Relaxed structures: SiGe

One point defect at a time was put into strained SiGe: Ge-on-Si antisite; Ge vacancy; Li interstitial. The perfect cell has 32 atoms. Its lattice was held, and the atoms relaxed.

A neutral Ge-on-Si antisite in SiGe (Imm2), under -1.2% of biaxial strain in the (110) plane, 32-atom cell, relaxed in PBE (GPAW):
{"group": "Fmm2", "cell": {"a": 15.684, "b": 15.965, "c": 11.09}, "sites": [["Ge", "4a", 0, 0, 0.5008], ["Ge", "8c", 0, 0.1246, 0.1244], ["Ge", "8c", 0, 0.1273, 0.6267], ["Ge", "8d", 0.1246, 0, 0.8744], ["Ge", "8d", 0.1272, 0, 0.3722], ["Ge", "16e", 0.1252, 0.2498, 0.3747], ["Ge", "16e", 0.2498, 0.1251, 0.624], ["Si", "4a", 0, 0, 0.0006], ["Si", "8b", 0.25, 0.25, 0.0006], ["Si", "8c", 0, 0.2494, 0.0006], ["Si", "8d", 0.2494, 0, 0.0005], ["Si", "16e", 0.1253, 0.1253, 0.7512], ["Si", "16e", 0.1253, 0.1253, 0.25]]}

A neutral Ge vacancy in SiGe (Imm2), under -1.2% of biaxial strain in the (110) plane, 32-atom cell, spin-polarized, relaxed in PBE (GPAW):
{"group": "Fmm2", "cell": {"a": 15.684, "b": 15.965, "c": 11.09}, "sites": [["Ge", "4a", 0, 0, 0.2493], ["Ge", "8b", 0.25, 0.25, 0.2493], ["Ge", "8c", 0, 0.2498, 0.2483], ["Ge", "8d", 0.2482, 0, 0.7494], ["Ge", "16e", 0.1214, 0.1234, 0.5069], ["Ge", "16e", 0.1227, 0.1221, 0.9921], ["Si", "8c", 0, 0.1151, 0.6473], ["Si", "8c", 0, 0.1244, 0.1228], ["Si", "8d", 0.1114, 0, 0.8554], ["Si", "8d", 0.1252, 0, 0.3794], ["Si", "16e", 0.1235, 0.2486, 0.3772], ["Si", "16e", 0.2487, 0.1237, 0.1231]]}

A neutral Li interstitial in SiGe (Imm2), under -1.2% of biaxial strain in the (110) plane, 32-atom cell, relaxed in PBE (GPAW):
{"group": "Fmm2", "cell": {"a": 15.684, "b": 15.965, "c": 11.09}, "sites": [["Ge", "4a", 0, 0, 0.2512], ["Ge", "4a", 0, 0, 0.7482], ["Ge", "8b", 0.25, 0.25, 0.2494], ["Ge", "8c", 0, 0.2467, 0.7524], ["Ge", "8d", 0.2465, 0, 0.2456], ["Ge", "16e", 0.125, 0.125, 0.4994], ["Ge", "16e", 0.1256, 0.1256, 0.9993], ["Li", "4a", 0, 0, 0.0018], ["Si", "8c", 0, 0.1246, 0.625], ["Si", "8c", 0, 0.1292, 0.1302], ["Si", "8d", 0.1249, 0, 0.3767], ["Si", "8d", 0.1295, 0, 0.8711], ["Si", "16e", 0.1255, 0.2497, 0.3761], ["Si", "16e", 0.2498, 0.1256, 0.6254]]}
